Relaxed structures: Pd2In

In Pd2In, a fraction x of the Pd atoms was replaced by Pt. Every composition used one cell of 12 atoms with 8 of these sites, and the atoms and the lattice relaxed.

Pd2In (P-1), relaxed in r2SCAN:
{"group": "P-1", "cell": {"a": 4.132, "b": 4.803, "c": 5.669, "alpha": 78.25, "beta": 89.95, "gamma": 64.55}, "sites": [["In", "2i", 0.3469, 0.3066, 0.6981], ["Pd", "1a", 0, 0, 0], ["Pd", "1b", 0, 0, 0.5], ["Pd", "2i", 0.3278, 0.3443, 0.1848]]}

Pd2In (P-1), relaxed in PBEsol:
{"group": "P-1", "cell": {"a": 4.099, "b": 4.777, "c": 5.629, "alpha": 77.94, "beta": 89.98, "gamma": 64.6}, "sites": [["In", "2i", 0.3464, 0.3075, 0.6966], ["Pd", "1a", 0, 0, 0], ["Pd", "1b", 0, 0, 0.5], ["Pd", "2i", 0.328, 0.3439, 0.1828]]}

Pd2In (P-1), relaxed in HSE06:
{"group": "P-1", "cell": {"a": 4.146, "b": 4.792, "c": 5.673, "alpha": 78.75, "beta": 89.93, "gamma": 64.42}, "sites": [["In", "2i", 0.3474, 0.3055, 0.7005], ["Pd", "1a", 0, 0, 0], ["Pd", "1b", 0, 0, 0.5], ["Pd", "2i", 0.3278, 0.3442, 0.187]]}

Pd2In (P-1), relaxed in HSEsol:
{"group": "P-1", "cell": {"a": 4.103, "b": 4.738, "c": 5.607, "alpha": 78.67, "beta": 89.95, "gamma": 64.4}, "sites": [["In", "2i", 0.3469, 0.3066, 0.6992], ["Pd", "1a", 0, 0, 0], ["Pd", "1b", 0, 0, 0.5], ["Pd", "2i", 0.3279, 0.3438, 0.1859]]}

Pd7PtIn4 (P-1), relaxed in PBEsol:
{"group": "P-1", "cell": {"a": 4.79, "b": 6.578, "c": 6.966, "alpha": 67.35, "beta": 85.41, "gamma": 73.72}, "sites": [["In", "2i", 0.171, 0.5207, 0.1759], ["In", "2i", 0.3277, 0.9779, 0.3264], ["Pd", "1h", 0.5, 0.5, 0.5], ["Pd", "2i", 0.101, 0.2437, 0.5726], ["Pd", "2i", 0.2516, 0.7502, 0.7505], ["Pd", "2i", 0.4009, 0.2546, 0.9279], ["Pt", "1a", 0, 0, 0]]}

Pd7PtIn4 (P-1), relaxed in HSE06:
{"group": "P-1", "cell": {"a": 4.806, "b": 6.676, "c": 7.023, "alpha": 67.08, "beta": 84.66, "gamma": 73.44}, "sites": [["In", "2i", 0.1701, 0.5244, 0.1767], ["In", "2i", 0.3267, 0.976, 0.3244], ["Pd", "1h", 0.5, 0.5, 0.5], ["Pd", "2i", 0.1043, 0.2415, 0.57], ["Pd", "2i", 0.2531, 0.7504, 0.7504], ["Pd", "2i", 0.3989, 0.2561, 0.93], ["Pt", "1a", 0, 0, 0]]}

Pd7PtIn4 (P-1), relaxed in HSEsol:
{"group": "P-1", "cell": {"a": 4.752, "b": 6.595, "c": 6.95, "alpha": 67.16, "beta": 84.71, "gamma": 73.53}, "sites": [["In", "2i", 0.17, 0.5229, 0.1765], ["In", "2i", 0.3276, 0.9768, 0.3249], ["Pd", "1h", 0.5, 0.5, 0.5], ["Pd", "2i", 0.1029, 0.2422, 0.5707], ["Pd", "2i", 0.2526, 0.7504, 0.7502], ["Pd", "2i", 0.3998, 0.256, 0.9293], ["Pt", "1a", 0, 0, 0]]}

Pd3Pt5In4 (P-1), relaxed in PBEsol:
{"group": "P-1", "cell": {"a": 4.828, "b": 6.54, "c": 6.977, "alpha": 67.63, "beta": 86.28, "gamma": 73.98}, "sites": [["In", "2i", 0.0778, 0.7302, 0.0758], ["In", "2i", 0.4235, 0.7705, 0.4228], ["Pd", "1d", 0.5, 0, 0], ["Pd", "2i", 0.2514, 0.2496, 0.2503], ["Pt", "1g", 0, 0.5, 0.5], ["Pt", "2i", 0.148, 0.006, 0.6771], ["Pt", "2i", 0.3483, 0.4968, 0.8227]]}

Pd3Pt5In4 (P-1), relaxed in HSE06:
{"group": "P-1", "cell": {"a": 4.837, "b": 6.607, "c": 7.021, "alpha": 67.41, "beta": 85.67, "gamma": 73.86}, "sites": [["In", "2i", 0.0789, 0.728, 0.075], ["In", "2i", 0.4234, 0.7716, 0.4242], ["Pd", "1d", 0.5, 0, 0], ["Pd", "2i", 0.2517, 0.2492, 0.2504], ["Pt", "1g", 0, 0.5, 0.5], ["Pt", "2i", 0.1457, 0.0082, 0.6786], ["Pt", "2i", 0.3489, 0.496, 0.8212]]}

Pd3Pt5In4 (P-1), relaxed in HSEsol:
{"group": "P-1", "cell": {"a": 4.795, "b": 6.536, "c": 6.952, "alpha": 67.46, "beta": 85.82, "gamma": 73.89}, "sites": [["In", "2i", 0.0783, 0.7289, 0.0753], ["In", "2i", 0.4234, 0.7712, 0.4236], ["Pd", "1d", 0.5, 0, 0], ["Pd", "2i", 0.2516, 0.2493, 0.2503], ["Pt", "1g", 0, 0.5, 0.5], ["Pt", "2i", 0.1468, 0.0072, 0.6779], ["Pt", "2i", 0.3488, 0.4963, 0.8218]]}

PdPt7In4 (P-1), relaxed in PBEsol:
{"group": "P-1", "cell": {"a": 4.854, "b": 6.519, "c": 6.982, "alpha": 67.91, "beta": 86.82, "gamma": 74.06}, "sites": [["In", "2i", 0.1723, 0.5175, 0.1758], ["In", "2i", 0.3289, 0.9788, 0.3281], ["Pd", "1h", 0.5, 0.5, 0.5], ["Pt", "1a", 0, 0, 0], ["Pt", "2i", 0.0993, 0.2444, 0.5737], ["Pt", "2i", 0.2498, 0.7501, 0.751], ["Pt", "2i", 0.4006, 0.2544, 0.9274]]}

PdPt7In4 (P-1), relaxed in HSE06:
{"group": "P-1", "cell": {"a": 4.858, "b": 6.582, "c": 7.019, "alpha": 67.63, "beta": 86.18, "gamma": 73.99}, "sites": [["In", "2i", 0.1712, 0.5196, 0.1766], ["In", "2i", 0.3289, 0.9776, 0.3269], ["Pd", "1h", 0.5, 0.5, 0.5], ["Pt", "1a", 0, 0, 0], ["Pt", "2i", 0.1009, 0.2425, 0.5726], ["Pt", "2i", 0.2502, 0.7502, 0.7512], ["Pt", "2i", 0.3997, 0.2554, 0.9287]]}

PdPt7In4 (P-1), relaxed in HSEsol:
{"group": "P-1", "cell": {"a": 4.817, "b": 6.516, "c": 6.955, "alpha": 67.7, "beta": 86.28, "gamma": 74.01}, "sites": [["In", "2i", 0.1715, 0.5187, 0.1763], ["In", "2i", 0.3291, 0.978, 0.3274], ["Pd", "1h", 0.5, 0.5, 0.5], ["Pt", "1a", 0, 0, 0], ["Pt", "2i", 0.1003, 0.2432, 0.5731], ["Pt", "2i", 0.25, 0.7501, 0.751], ["Pt", "2i", 0.4002, 0.2551, 0.9282]]}

Pt2In (P-1), relaxed in r2SCAN:
{"group": "P-1", "cell": {"a": 4.123, "b": 4.889, "c": 5.683, "alpha": 76.36, "beta": 89.91, "gamma": 65.07}, "sites": [["In", "2i", 0.3463, 0.3075, 0.6945], ["Pt", "1a", 0, 0, 0], ["Pt", "1b", 0, 0, 0.5], ["Pt", "2i", 0.3269, 0.3458, 0.1853]]}

Pt2In (P-1), relaxed in PBEsol:
{"group": "P-1", "cell": {"a": 4.096, "b": 4.865, "c": 5.655, "alpha": 103.79, "beta": 90.08, "gamma": 114.89}, "sites": [["In", "2i", 0.3453, 0.6907, 0.6926], ["Pt", "1a", 0, 0, 0], ["Pt", "1b", 0, 0, 0.5], ["Pt", "2i", 0.3277, 0.6552, 0.1826]]}

Pt2In (P-1), relaxed in HSE06:
{"group": "P-1", "cell": {"a": 4.126, "b": 4.862, "c": 5.68, "alpha": 76.76, "beta": 89.96, "gamma": 64.97}, "sites": [["In", "2i", 0.346, 0.308, 0.6953], ["Pt", "1a", 0, 0, 0], ["Pt", "1b", 0, 0, 0.5], ["Pt", "2i", 0.3274, 0.3445, 0.1854]]}

Pt2In (P-1), relaxed in HSEsol:
{"group": "P-1", "cell": {"a": 4.088, "b": 4.824, "c": 5.629, "alpha": 76.64, "beta": 89.94, "gamma": 65.0}, "sites": [["In", "2i", 0.3456, 0.3089, 0.6943], ["Pt", "1a", 0, 0, 0], ["Pt", "1b", 0, 0, 0.5], ["Pt", "2i", 0.3277, 0.3442, 0.1845]]}
